Orthorhombic RbTlF2 from first principles

This crystal was built from TlF (Pbcm) by relaxing it anew from a structure of space group Cmcm, then making a 2 + 2 superlattice of Tl and Rb (010) planes.

r2SCAN+rVV10: meta-GGA DFT (VASP), gave the structure
HSE06: hybrid DFT (VASP), at the r2SCAN+rVV10 geometry
rev-vdW-DF2: plane-wave DFT (Quantum ESPRESSO), relaxed for itself
OFR2: meta-GGA DFT (VASP), at the r2SCAN+rVV10 geometry

Computing times, on virtual CPUs of a shared Intel Xeon server
Method | k-points | One run
r2SCAN+rVV10 (VASP) | 7×7×2 | not given
rev-vdW-DF2 (Quantum ESPRESSO) | 7×7×2 | 3.1 min on 8 CPUs
OFR2 (VASP) | 7×7×2 | not given
HSE06 (VASP) | 4×4×1 | not given
HSE06+BSE (VASP) | 6×6×2 | not given
One run is the wall time to compute the 8-atom cell from scratch, at fixed geometry with those k-points, plus any analysis of its bands, orbitals and charges, which differs between methods. The time of a method with +BSE in its name includes its semilocal bands and screening, but not the run whose gap it borrows.

A machine-learned potential finds that this structure, once disturbed, distorts and gains at least 43 meV per atom. Spin-orbit coupling is left out of the properties listed below, though the crystal holds Tl. OFR2 is an orbital-free form of r2SCAN, made for metals, which takes the density's Laplacian in place of the kinetic energy density. OFR2 typically makes a semiconductor's gap 1.0 eV too narrow.

The crystal is orthorhombic (Pmmn). Its primitive cell in extended XYZ format, in Å:
8
Lattice="0 -3.7424 0 -3.9104 0 0 0 0 -12.1515" pbc="T T T"
F -0.978 0 -7.75
F -0.978 -1.871 -2.118
F -2.933 -1.871 -10.477
F -2.933 0 -3.958
Rb -0.978 0 -10.52
Rb -2.933 -1.871 -7.707
Tl -0.978 -1.871 -4.541
Tl -2.933 0 -1.535

Rb has 5 F at 2.71 to 2.77 Å; Tl has 5 F at 2.42 to 2.77 Å.

Band gap (eV): r2SCAN+rVV10 gives 3.82, HSE06 gives 4.52, rev-vdW-DF2 gives 3.44, OFR2 gives 3.48
Formation energy (eV/atom): r2SCAN+rVV10 gives −2.358, rev-vdW-DF2 gives −2.228
Volume per atom (Å³): r2SCAN+rVV10 gives 22.23, rev-vdW-DF2 gives 23.30

In r2SCAN+rVV10 the gap is nearly direct in this ordered cell; the valence edge is mainly F p and Tl s; the conduction edge is mainly Tl p. Excitons were added by the Bethe-Salpeter equation (HSE06+BSE, in VASP), on r2SCAN bands moved rigidly to the gap of HSE06. A supercell's folded zone can make an indirect gap and its exciton count as direct. In tests, such excitons' binding energies lay 10 to 90% above those of published calculations. The ions are held still. In a polar crystal their screening weakens the real binding, at times severalfold if it is well under 1 eV. The equation's k-mesh and limited bands can put its refractive index 5% off, or 10% near the absorption edge. HSE06's gap is often 1 to 3 eV too narrow in a wide-gap crystal, and about 1 eV in a thin film, which puts the excitons too low by as much, and an index up to 15% too high. In HSE06+BSE, the lowest direct exciton's binding energy is 1.06 eV, the lowest bright exciton's energy is 3.49 eV and the mean refractive index at 589 nm is 1.95. The binding energy counts from the smallest direct gap, and that exciton is dark or weak.